Relaxed structures: InGa2AlO6

One point defect at a time was put into InGa2AlO6: O vacancy (next to 2 Ga and 1 In); Al-on-Ga antisite (6-fold site). The perfect cell has 30 atoms. Its lattice was held, and the atoms relaxed.

A neutral Al-on-Ga antisite (6-fold site) in InGa2AlO6 (Cm), 30-atom cell, relaxed in PBEsol:
30
Lattice="1.4533 -3.0728 -5.8069 4.7052 -1.5364 5.7762 -6.1585 -4.6092 0.0307" pbc="T T T"
O 1.209 -4.6 -4.251
Al -3.184 -6.153 -3.917
O -1.427 -6.202 -3.199
O 2.768 -3.073 -2.563
O -3.419 -4.612 -2.546
Al -1.539 -7.681 -1.894
Ga -1.528 -4.622 -1.848
O 0.423 -4.607 -1.438
O 0.415 -1.541 -1.437
Ga 1.445 -6.16 -1.157
Ga 1.478 -3.072 -1.154
Ga -4.722 -4.596 -1.137
O -1.916 -6.208 -0.8
O 4.243 -4.548 -0.837
O -1.957 -3.072 -0.765
O 1.917 -6.158 0.68
O -4.271 -4.604 0.702
O 1.918 -3.065 0.69
In -1.461 -6.152 1.143
In 4.703 -4.601 1.104
In -1.445 -3.075 1.171
O -0.228 -4.62 1.521
O -0.244 -7.68 1.574
Al 1.526 -4.612 1.855
Al 1.521 -1.525 1.858
O -2.879 -6.085 2.601
O 3.28 -4.613 2.561
O 1.283 -3.069 3.229
Ga 3.175 -3.062 3.922
O -1.081 -4.606 4.331
